Relaxed structures: CdCo2O4

In CdCo2O4, a fraction x of the Cd atoms was replaced by Mg. Every composition used one cell of 14 atoms with 2 of these sites, and the atoms and the lattice relaxed.

CdCo2O4 (Fd-3m), relaxed in PBE (Quantum ESPRESSO):
{"group": "Fd-3m", "origin": 2, "cell": {"a": 8.438}, "sites": [["Cd", "8b", 0.125, 0.125, 0.625], ["Co", "16c", 0, 0, 0], ["O", "32e", 0.0216, 0.0216, 0.2284]]}
